Crystal record: Ga4Al2Sb3P3 (P3m1)

Ga4Al2Sb3P3 was built from Ga4Al2N3P3 (P3m1; itself made from GaN by substitution) by replacing N by Sb.

Method
Structure relaxed by r2SCAN in our DFT code. Relaxed separately: the hybrid HSE06 (our DFT code).

Computing times, on virtual CPUs of a shared AMD EPYC server
Method | k-points | One run
r2SCAN (our DFT code) | 8×8×1 | 50 s on 1 CPU
HISS (our DFT code) | 4×4×1 | 79 s on 1 CPU
HSE06 (our DFT code) | 4×4×1 | 90 s on 1 CPU
HSE06 (VASP) | 4×4×1 | not given
One run is the wall time to compute the 12-atom cell from scratch, at fixed geometry with those k-points, plus any analysis of its bands, orbitals and charges, which differs between methods. Semilocal runs correct the energies, forces and stresses of HISS (our DFT code), HSE06 (our DFT code) and HSE06 (VASP) for a coarse k-mesh, and a single run's time leaves them out.

An atom moved by 1.0 Å as the cell relaxed, so its bonds may not be those that it was built with. Spin-orbit coupling is left out of the properties listed below, though the crystal holds Sb. The formation energy's elemental references include orthorhombic P. For the thermal conductivity, force constants were fitted to randomly displaced supercells, with k-meshes of their own, for the phonons' Boltzmann equation with three-phonon, four-phonon and isotope scattering. The crystal is perfect, ordered and at its 0 K volume, and conduction and scattering by electrons are left out. With r2SCAN or PBEsol, half of about 90 measured crystals came within a fifth and nine in ten within a factor of 2, not counting the softest and most anharmonic, for which no value is given. Where a gap was too narrow for Born charges, long-range dipole forces are left out, which in tests changed a value by up to about 10%. A random alloy can conduct several times less than an ordered one, and tens of times less if its masses differ widely. A learned potential lacks long-range dipole forces, and is typically 10 to 25% from DFT. The HSE06 k-mesh is coarse, which can put its gap about 0.1 eV off.

Structure
{"space_group": "P3m1 (No. 156)", "abc_angstrom": [4.094, 4.094, 20.358], "angles": [90, 90, 120], "sites": [["Sb", "1a", 0, 0, 0.1291], ["Sb", "1a", 0, 0, 0.4612], ["Sb", "1b", 0.3333, 0.6667, 0.9472], ["Al", "1b", 0.3333, 0.6667, 0.5128], ["Al", "1a", 0, 0, 0.9983], ["P", "1b", 0.3333, 0.6667, 0.2963], ["P", "1b", 0.3333, 0.6667, 0.6296], ["P", "1a", 0, 0, 0.7824], ["Ga", "1b", 0.3333, 0.6667, 0.1802], ["Ga", "1a", 0, 0, 0.3312], ["Ga", "1a", 0, 0, 0.6651], ["Ga", "1b", 0.3333, 0.6667, 0.8166]]}

Stability
At 0 K, r2SCAN finds no imaginary vibration at the zone centre.

Properties
Property | r2SCAN | HSE06
Band gap (eV) | 0.00 | 0.24
Formation energy (eV/atom) | −0.290 | −0.304
Volume per atom (Å³) | 24.63 | 24.63
Mean lattice thermal conductivity at 300 K (W/(m K)) | 18.0 | n/a

It has no band gap in r2SCAN. The machine-learned potential PET-OMAD-S disagrees on the mean lattice thermal conductivity at 300 K, giving 11.8 W/(m K). The hybrid HISS in our DFT code disagrees on the band gap, giving 0.52 eV. mBJ in the program VASP has no result, as it failed a test of convergence.